Zn2Fe2Ir2O9 (P-3c1)

The starting structure is that of Mg2Ni2Ta2O9 (P-3c1), with Ni replaced by Fe, Ta replaced by Ir, and Mg replaced by Zn.

VASP relaxed the atoms and the lattice in PBE+U, with PBE PAW potentials (O, Fe_pv, Zn, Ir), a 520 eV cutoff, Gaussian smearing of 0.05 eV, U = 5.3 eV on Fe d and 5×5×2 k-points along the computed cell's own vectors. r2SCAN was run once at that geometry, with no U, from the same starting spins. The spins are collinear and spin–orbit coupling is left out, so no moment has an orbital part. An atom's moment is the part within a sphere round it, so the atoms' moments needn't add up to the cell's. In a test, such moments on V to Ni lay typically 0.2 to 0.4 μB from measured ordered moments. In a test, a search of spin orders like the one below ended with antiparallel spins for three in four known antiferromagnets, and with parallel ones for seven in eight ferromagnets.

Computing times, on virtual CPUs of a shared Intel Xeon server
Method | k-points | Work | Runs | Total CPU time
PBE+U (VASP) | 5×5×2 | 1 cell of 30 atoms, relaxed | 7 | 6.7 h
r2SCAN (VASP) | 5×5×2 | 1 cell of 30 atoms, fixed geometry | 1 | 96 min
A total includes any relaxation, mostly from another method's geometry, and further runs for band edges, spin states, other properties or references, whose cells and meshes can differ.

In a metal, r2SCAN tends to overstate moments. The PBE+U formation energy is against the pure elements, each relaxed by the same method but with no U on Fe. It includes the fitted corrections of Wang et al. (2021) that the Materials Project uses: −0.687 eV for each O and −2.256 eV for each Fe. In a test on known compounds, such values lay typically 0.05 eV per atom from measured enthalpies, and over 0.18 in one case of ten. It doesn't show whether the crystal is stable against other compounds.

The crystal is trigonal (P-3c1). Its 30-atom cell in POSCAR format:
Zn2Fe2Ir2O9
1.0
5.2071 0 0
-2.6035 4.5095 0
0 0 13.8481
O Fe Zn Ir
18 4 4 4
Direct
0.3508 0.02 0.4192
0.6692 0.6492 0.4192
0.98 0.3308 0.4192
0.6692 0.02 0.9192
0.3508 0.3308 0.9192
0.98 0.6492 0.9192
0.6492 0.98 0.5808
0.3308 0.3508 0.5808
0.02 0.6692 0.5808
0.3308 0.98 0.0808
0.6492 0.6692 0.0808
0.02 0.3508 0.0808
0.295 0.295 0.25
0 0.705 0.25
0.705 0 0.25
0 0.295 0.75
0.295 0 0.75
0.705 0.705 0.75
0.3333 0.6667 0.4825
0.3333 0.6667 0.9825
0.6667 0.3333 0.5175
0.6667 0.3333 0.0175
0.3333 0.6667 0.1903
0.3333 0.6667 0.6903
0.6667 0.3333 0.8097
0.6667 0.3333 0.3097
0 0 0.1515
0 0 0.6515
0 0 0.8485
0 0 0.3485

Spin moments in μB, in the same order of atoms:
PBE+U: 0.09 0.09 0.09 0.09 0.09 0.09 0.09 0.09 0.09 0.09 0.09 0.09 −0.02 −0.02 −0.02 −0.02 −0.02 −0.02 4.22 4.22 4.22 4.22 0.00 0.00 0.00 0.00 −0.54 −0.54 −0.54 −0.54
r2SCAN: 0.18 0.18 0.18 0.18 0.18 0.18 0.18 0.18 0.18 0.18 0.18 0.18 0.00 0.00 0.00 0.00 0.00 0.00 3.98 3.98 3.98 3.98 0.01 0.01 0.01 0.01 0.18 0.18 0.18 0.18

Net spin moment of the 30-atom cell: PBE+U gives 16.00 μB, r2SCAN gives 19.29 μB
Formation energy: PBE+U gives −1.406 eV/atom
Volume: PBE+U gives 10.84 Å³ per atom

In PBE+U the state given has antiparallel spins that don't cancel, and no gap or one of under 0.1 eV. Its spins started with sizes of 5 μB on Fe and 1 μB on Ir. The crystal was first relaxed from a start with parallel spins, and two other patterns of signs were then tried at that geometry. The first state is the one given. The nearest other had antiparallel spins that cancel, and lay 28 meV per atom of Fe or Ir above it. An order that wasn't tried may lie lower. The relaxation kept the symmetry of the atoms and their starting spins. Any distortions of under 0.02 Å were then averaged out. r2SCAN reached another spin state than PBE+U did.